Relaxed structures: LaRu2Al2B

One point defect at a time was put into LaRu2Al2B: B vacancy; Ru-on-Al antisite. The perfect cell has 24 atoms. Its lattice was held, and the atoms relaxed.

A neutral B vacancy in LaRu2Al2B (P4/mmm), 24-atom cell, relaxed in r2SCAN (VASP):
{"group": "I4/mmm", "cell": {"a": 8.429, "c": 11.349}, "sites": [["Al", "16m", 0.2482, 0.2482, 0.1223], ["B", "2b", 0, 0, 0.5], ["B", "4c", 0, 0.5, 0], ["La", "4d", 0, 0.5, 0.25], ["La", "4e", 0, 0, 0.2388], ["Ru", "8i", 0, 0.2603, 0], ["Ru", "8j", 0, 0.2456, 0.5]]}

A neutral B vacancy in LaRu2Al2B (P4/mmm), 24-atom cell, relaxed in PBE (GPAW):
{"group": "I4/mmm", "cell": {"a": 8.456, "c": 11.367}, "sites": [["Al", "16m", 0.2483, 0.2483, 0.1245], ["B", "2b", 0, 0, 0.5], ["B", "4c", 0, 0.5, 0], ["La", "4d", 0, 0.5, 0.25], ["La", "4e", 0, 0, 0.2403], ["Ru", "8i", 0, 0.2593, 0], ["Ru", "8j", 0, 0.2458, 0.5]]}

A neutral Ru-on-Al antisite in LaRu2Al2B (P4/mmm), 24-atom cell, relaxed in r2SCAN (VASP):
{"group": "I4mm", "cell": {"a": 8.429, "c": 11.349}, "sites": [["Al", "2a", 0, 0, 0.1223], ["Al", "2a", 0, 0, 0.3766], ["Al", "2a", 0, 0, 0.625], ["Al", "4b", 0, 0.5, 0.1258], ["Al", "4b", 0, 0.5, 0.3733], ["B", "8c", 0.25, 0.25, 0.246], ["La", "8c", 0.2425, 0.2425, 0.9955], ["Ru", "2a", 0, 0, 0.9055], ["Ru", "8d", 0, 0.2491, 0.7498], ["Ru", "8d", 0, 0.2496, 0.2519]]}

A neutral Ru-on-Al antisite in LaRu2Al2B (P4/mmm), 24-atom cell, relaxed in PBE (GPAW):
{"group": "I4mm", "cell": {"a": 8.456, "c": 11.367}, "sites": [["Al", "2a", 0, 0, 0.1212], ["Al", "2a", 0, 0, 0.3788], ["Al", "2a", 0, 0, 0.6232], ["Al", "4b", 0, 0.5, 0.1239], ["Al", "4b", 0, 0.5, 0.3757], ["B", "8c", 0.2498, 0.2498, 0.2458], ["La", "8c", 0.2429, 0.2429, 0.9954], ["Ru", "2a", 0, 0, 0.9038], ["Ru", "8d", 0, 0.2489, 0.7504], ["Ru", "8d", 0, 0.2496, 0.2518]]}
